Tetragonal NaLiMnI4 from first principles

The starting structure is a calculated one from the Alexandria database (agm005056391).

PBEsol: plane-wave DFT (VASP), gave the structure
HSE06: hybrid DFT (our DFT code), at the PBEsol geometry
PET-OMat-S: machine-learned potential, relaxed for itself

Computing times, on virtual CPUs of a shared AMD EPYC server
Method | k-points | One run
PBEsol (VASP) | 5×5×5 | not given
HLE17 (VASP) | 5×5×5 | not given
r2SCAN (our DFT code) | 5×5×5 | 87 s on 1 CPU
HSE06 (our DFT code) | 3×3×3 | 68 s on 2 CPUs
r2SCANh (our DFT code) | 3×3×3 | 99 s on 2 CPUs
HSE06+BSE (VASP) | 5×5×5 | not given
PET-OMat-S | n/a | under 1 s on 1 CPU
PBEsol+DMFT (w2dynamics) | 6×6×6 | not given
One run is the wall time to compute the 7-atom cell from scratch, at fixed geometry with those k-points, plus any analysis of its bands, orbitals and charges, which differs between methods. The time of a method with +BSE in its name includes its semilocal bands and screening, but not the run whose gap it borrows. DMFT's k-points and times are for primitive cells, which can have fewer atoms, and one run covers its bands and all the iterations of its loop.

Spin-orbit coupling is left out of the properties listed below, though the crystal holds I. The formation energy's elemental references include the I2 molecule and antiferromagnetic fcc Mn. Bulk NaLiMnI4 was computed with parallel spins. At its relaxed geometry under PBEsol, the lower of two antiparallel starts ends within 15 meV per magnetic atom, so the true order is left open.

Property | Method and value
Band gap (eV) | PBEsol gives 2.00, HSE06 gives 4.46
Formation energy (eV/atom) | PBEsol gives −0.991, PET-OMat-S gives −1.026
Spin moment per atom (μB) | PBEsol gives 0.71, HSE06 gives 0.71
Volume per atom (Å³) | PBEsol gives 39.36, PET-OMat-S gives 42.74

In PBEsol the valence edge is mainly I p and Mn d; the conduction edge is mainly Mn d. LDA in the program GPAW disagrees on the volume per atom, giving 35.72 Å³. Dynamical mean-field theory (PBEsol+DMFT in w2dynamics; U = 6.8 eV and J = 0.76 eV on Mn d; a static U of 3 eV on I p) describes the paramagnet at 600 K. Such results depend on U and J, and a gap is typically 0.6 eV off. The paramagnet is an insulator, whose states are 19% Mn d just below the gap and 23% just above. It has a gap of about 4.4 eV and unscreened d moments of up to 4.8 μB. Excitons were added by the Bethe-Salpeter equation (HSE06+BSE, in VASP), on r2SCAN bands moved rigidly to the gap of HSE06. In tests, such excitons' binding energies lay 10 to 90% above those of published calculations. The ions are held still. In a polar crystal their screening weakens the real binding, at times severalfold if it is well under 1 eV. In a magnet the binding energy is rough, and excitons that flip a spin are left out. The equation's k-mesh and limited bands can put its refractive index 5% off, or 10% near the absorption edge. HSE06's gap is often 1 to 3 eV too narrow in a wide-gap crystal, and about 1 eV in a thin film, which puts the excitons too low by as much, and an index up to 15% too high. In HSE06+BSE, the lowest direct exciton's binding energy is 1.78 eV, the lowest bright exciton's energy is 3.49 eV and the mean refractive index at 589 nm is 1.88. The binding energy counts from the smallest direct gap, and that exciton is dark or weak.

At 0 K, PBEsol finds no imaginary vibration at the zone centre.

The crystal is tetragonal (I-4). Its primitive cell in POSCAR format:
NaLiMnI4
1.0
3.441 -3.441 5.8173
-3.441 3.441 5.8173
-3.441 -3.441 -5.8173
Li Na Mn I
1 1 1 4
Direct
0.5 0.5 0
0 0 0
0.25 0.75 0.5
0.1484 0.6084 0.0275
0.3916 0.4191 0.54
0.5809 0.1209 0.9725
0.8791 0.8516 0.46